HfCo2NiSi5 (P3m1)

The starting structure is that of CoSi2 (Fm-3m), with 1/3 of the Co replaced by Ni and 1/6 of the Si replaced by Hf in one ordered arrangement.

How was it computed?
VASP relaxed the cell in r2SCAN, with PBE PAW potentials (Si, Co, Ni, Hf_pv), a 450 eV cutoff, Gaussian smearing of 0.1 eV. That geometry also served for the hybrid HSE06 (VASP). A copy was also relaxed with PBEsol (VASP).

Computing times, on virtual CPUs of a shared AMD EPYC server
Method | k-points | One run
r2SCAN (VASP) | 10×10×4 | not given
r2SCAN (GPAW) | 10×10×4 | 2.7 min on 8 CPUs
PBEsol (VASP) | 10×10×4 | not given
MS2 (VASP) | 10×10×4 | not given
HSE06 (VASP) | 10×10×4 | not given
One run is the wall time to compute the 9-atom cell from scratch, at fixed geometry with those k-points, plus any analysis of its bands, orbitals and charges, which differs between methods. HSE06 (VASP) takes its exact exchange from every second k-point along each axis.

The properties listed below are for a state with no moment on Co or Ni. HSE06 tends to make a metal's bands too wide and its moments too large, so a GGA is often nearer to measurement. The density of states is a broadened average over interpolated bands, and can be 20% or more from the value at the Fermi level itself.

What does the calculation predict?
Method | Formation energy (eV/atom) | Volume per atom (Å³) | Density of states at E_F (states/eV per atom)
r2SCAN | −0.439 | 13.79 | 0.35
HSE06 | n/a | n/a | 0.26
PBEsol | −0.558 | 13.73 | 0.39

It has no band gap in r2SCAN. It has none in HSE06 either. The tight-binding model GFN1-xTB disagrees on the volume per atom, giving 15.42 Å³.

What is known of its stability?
At 0 K, the machine-learned potential MACE-MPA-0 finds no imaginary vibration in a supercell of 36 atoms.

Where are the atoms?
The crystal is trigonal (P3m1). Its primitive cell in POSCAR format:
HfCo2NiSi5
1.0
0 3.3299 1.9225
0 -3.3299 1.9225
9.695 0 0
Si Co Ni Hf
5 2 1 1
Direct
0 0 0.7299
0.6667 0.3333 0.4159
0.3333 0.6667 0.5809
0.3333 0.6667 0.0926
0 0 0.2551
0 0 0.0247
0.6667 0.3333 0.6493
0.3333 0.6667 0.3365
0.6667 0.3333 0.9151